Relaxed structures: UCo3

The amount of Nb in UCo3 was varied, by putting it in place of one U atom (20-fold site) in cells of 36 and 24 atoms. In each cell the atoms and the lattice relaxed.

UCo3 (R-3m), relaxed in r2SCAN (our DFT code):
{"group": "R-3m", "cell": {"a": 4.73, "c": 23.849}, "sites": [["Co", "3b", 0, 0, 0.5], ["Co", "6c", 0, 0, 0.3337], ["Co", "18h", 0.0013, 0.5007, 0.9178], ["U", "3a", 0, 0, 0], ["U", "6c", 0, 0, 0.1402]]}

UCo3 (R-3m), relaxed in SG4 (VASP):
{"group": "R-3m", "cell": {"a": 4.706, "c": 23.682}, "sites": [["Co", "3b", 0, 0, 0.5], ["Co", "6c", 0, 0, 0.3336], ["Co", "18h", 0.0014, 0.5007, 0.9175], ["U", "3a", 0, 0, 0], ["U", "6c", 0, 0, 0.1404]]}

UCo3 (R-3m), relaxed in HSE06 (our DFT code):
{"group": "R-3m", "cell": {"a": 4.687, "c": 23.768}, "sites": [["Co", "3b", 0, 0, 0.5], ["Co", "6c", 0, 0, 0.3338], ["Co", "18h", 0.0025, 0.5013, 0.9173], ["U", "3a", 0, 0, 0], ["U", "6c", 0, 0, 0.1401]]}

Nb substituting for U (20-fold site) in UCo3 (R-3m), 11.1% Nb, relaxed in r2SCAN (our DFT code):
{"group": "C2/m", "cell": {"a": 8.163, "b": 14.139, "c": 8.388, "beta": 108.92}, "sites": [["Co", "2d", 0, 0.5, 0.5], ["Co", "4h", 0, 0.1646, 0.5], ["Co", "4i", 0.0838, 0.5, 0.2485], ["Co", "4i", 0.1642, 0.5, 0.9994], ["Co", "8j", 0.082, 0.1649, 0.2445], ["Co", "8j", 0.1677, 0.0822, 0.7554], ["Co", "8j", 0.1678, 0.1669, 0.9996], ["Co", "8j", 0.1686, 0.2498, 0.7525], ["Co", "8j", 0.1691, 0.4167, 0.7547], ["Nb", "2a", 0, 0, 0], ["U", "4g", 0, 0.3331, 0], ["U", "4i", 0.1377, 0, 0.4093], ["U", "8j", 0.1398, 0.3324, 0.4222]]}

Nb substituting for U (20-fold site) in UCo3 (R-3m), 11.1% Nb, relaxed in PBEsol (our DFT code):
{"group": "C2/m", "cell": {"a": 8.131, "b": 14.084, "c": 8.344, "beta": 108.96}, "sites": [["Co", "2d", 0, 0.5, 0.5], ["Co", "4h", 0, 0.1647, 0.5], ["Co", "4i", 0.0842, 0.5, 0.2496], ["Co", "4i", 0.163, 0.5, 0.9996], ["Co", "8j", 0.0821, 0.165, 0.245], ["Co", "8j", 0.1673, 0.0822, 0.7549], ["Co", "8j", 0.168, 0.2499, 0.7513], ["Co", "8j", 0.1684, 0.1675, 0.9998], ["Co", "8j", 0.1692, 0.4168, 0.7543], ["Nb", "2a", 0, 0, 0], ["U", "4g", 0, 0.3331, 0], ["U", "4i", 0.1383, 0, 0.4118], ["U", "8j", 0.1403, 0.3326, 0.4231]]}

Nb substituting for U (20-fold site) in UCo3 (R-3m), 11.1% Nb, relaxed in SG4 (VASP):
{"group": "C2/m", "cell": {"a": 8.124, "b": 14.07, "c": 8.332, "beta": 108.97}, "sites": [["Co", "2d", 0, 0.5, 0.5], ["Co", "4h", 0, 0.1649, 0.5], ["Co", "4i", 0.0843, 0.5, 0.2498], ["Co", "4i", 0.1631, 0.5, 0.9996], ["Co", "8j", 0.0823, 0.1652, 0.2453], ["Co", "8j", 0.1672, 0.0822, 0.7545], ["Co", "8j", 0.1679, 0.2499, 0.7512], ["Co", "8j", 0.1684, 0.1676, 0.9997], ["Co", "8j", 0.1691, 0.4168, 0.7541], ["Nb", "2a", 0, 0, 0], ["U", "4g", 0, 0.3331, 0], ["U", "4i", 0.1382, 0, 0.4121], ["U", "8j", 0.1403, 0.3326, 0.4232]]}

Nb substituting for U (20-fold site) in UCo3 (R-3m), 11.1% Nb, relaxed in HSE06 (our DFT code):
{"group": "C2/m", "cell": {"a": 8.1, "b": 14.019, "c": 8.359, "beta": 108.88}, "sites": [["Co", "2d", 0, 0.5, 0.5], ["Co", "4h", 0, 0.1629, 0.5], ["Co", "4i", 0.0853, 0.5, 0.2498], ["Co", "4i", 0.165, 0.5, 0.9987], ["Co", "8j", 0.0837, 0.1648, 0.2467], ["Co", "8j", 0.1664, 0.4155, 0.7524], ["Co", "8j", 0.1664, 0.1662, 0.9994], ["Co", "8j", 0.1686, 0.0817, 0.7547], ["Co", "8j", 0.1695, 0.2494, 0.7522], ["Nb", "2a", 0, 0, 0], ["U", "4g", 0, 0.3336, 0], ["U", "4i", 0.1376, 0, 0.4033], ["U", "8j", 0.1389, 0.331, 0.4221]]}
